Relaxed structures: HfTa2Si2

In HfTa2Si2, a fraction x of the Si atoms was replaced by Ge. Every composition used one cell of 10 atoms with 4 of these sites, and the atoms and the lattice relaxed.

HfTa2Si2 (P4/mbm), relaxed in PBEsol (our DFT code):
{"group": "P4/mbm", "cell": {"a": 6.803, "c": 3.46}, "sites": [["Hf", "2a", 0, 0, 0], ["Si", "4g", 0.1258, 0.3742, 0], ["Ta", "4h", 0.1702, 0.6702, 0.5]]}

HfTa2Si2 (P4/mbm), relaxed in SCAN+rVV10 (VASP):
{"group": "P4/mbm", "cell": {"a": 6.79, "c": 3.454}, "sites": [["Hf", "2a", 0, 0, 0], ["Si", "4g", 0.1258, 0.3742, 0], ["Ta", "4h", 0.1706, 0.6706, 0.5]]}

HfTa2Si2 (P4/mbm), relaxed in HSE06 (our DFT code):
{"group": "P4/mbm", "cell": {"a": 6.819, "c": 3.486}, "sites": [["Hf", "2a", 0, 0, 0], ["Si", "4g", 0.1254, 0.3746, 0], ["Ta", "4h", 0.1703, 0.6703, 0.5]]}

Hf2Ta4Si3Ge (Amm2), relaxed in PBEsol (our DFT code):
{"group": "Amm2", "cell": {"a": 3.471, "b": 9.651, "c": 9.678}, "sites": [["Ge", "2a", 0, 0, 0.8719], ["Hf", "4d", 0, 0.249, 0.2494], ["Si", "2a", 0, 0, 0.1284], ["Si", "4d", 0, 0.1261, 0.4991], ["Ta", "2b", 0.5, 0, 0.3307], ["Ta", "2b", 0.5, 0, 0.6639], ["Ta", "4e", 0.5, 0.1724, 0.004]]}

HfTa2SiGe (Pmc21), relaxed in PBEsol (our DFT code):
{"group": "Pmc2_1", "cell": {"a": 3.483, "b": 6.871, "c": 6.858}, "sites": [["Ge", "2a", 0, 0.1223, 0.1295], ["Hf", "2a", 0, 0.252, 0.5014], ["Si", "2a", 0, 0.38, 0.8721], ["Ta", "2b", 0.5, 0.089, 0.8297], ["Ta", "2b", 0.5, 0.4254, 0.1673]]}

HfTa2SiGe (Pmc21), relaxed in SCAN+rVV10 (VASP):
{"group": "Pmc2_1", "cell": {"a": 3.471, "b": 6.859, "c": 6.841}, "sites": [["Ge", "2a", 0, 0.1221, 0.1296], ["Hf", "2a", 0, 0.2519, 0.5015], ["Si", "2a", 0, 0.3802, 0.8717], ["Ta", "2b", 0.5, 0.0882, 0.8297], ["Ta", "2b", 0.5, 0.425, 0.1676]]}

HfTa2SiGe (Pmc21), relaxed in HSE06 (our DFT code):
{"group": "Pmc2_1", "cell": {"a": 3.511, "b": 6.89, "c": 6.876}, "sites": [["Ge", "2a", 0, 0.1228, 0.1289], ["Hf", "2a", 0, 0.2521, 0.5015], ["Si", "2a", 0, 0.3795, 0.8725], ["Ta", "2b", 0.5, 0.0886, 0.8294], ["Ta", "2b", 0.5, 0.4254, 0.1677]]}

Hf2Ta4SiGe3 (Amm2), relaxed in PBEsol (our DFT code):
{"group": "Amm2", "cell": {"a": 3.492, "b": 9.764, "c": 9.745}, "sites": [["Ge", "2a", 0, 0, 0.6289], ["Ge", "4d", 0, 0.1313, 0.0011], ["Hf", "4d", 0, 0.2489, 0.2508], ["Si", "2a", 0, 0, 0.3707], ["Ta", "2b", 0.5, 0, 0.1735], ["Ta", "2b", 0.5, 0, 0.8324], ["Ta", "4e", 0.5, 0.1646, 0.4954]]}

HfTa2Ge2 (P4/mbm), relaxed in PBEsol (our DFT code):
{"group": "P4/mbm", "cell": {"a": 6.931, "c": 3.501}, "sites": [["Ge", "4g", 0.132, 0.368, 0], ["Hf", "2a", 0, 0, 0], ["Ta", "4h", 0.1663, 0.6663, 0.5]]}

HfTa2Ge2 (P4/mbm), relaxed in SCAN+rVV10 (VASP):
{"group": "P4/mbm", "cell": {"a": 6.9, "c": 3.49}, "sites": [["Ge", "4g", 0.1313, 0.3687, 0], ["Hf", "2a", 0, 0, 0], ["Ta", "4h", 0.1675, 0.6675, 0.5]]}

HfTa2Ge2 (P4/mbm), relaxed in HSE06 (our DFT code):
{"group": "P4/mbm", "cell": {"a": 6.945, "c": 3.537}, "sites": [["Ge", "4g", 0.1312, 0.3688, 0], ["Hf", "2a", 0, 0, 0], ["Ta", "4h", 0.1671, 0.6671, 0.5]]}
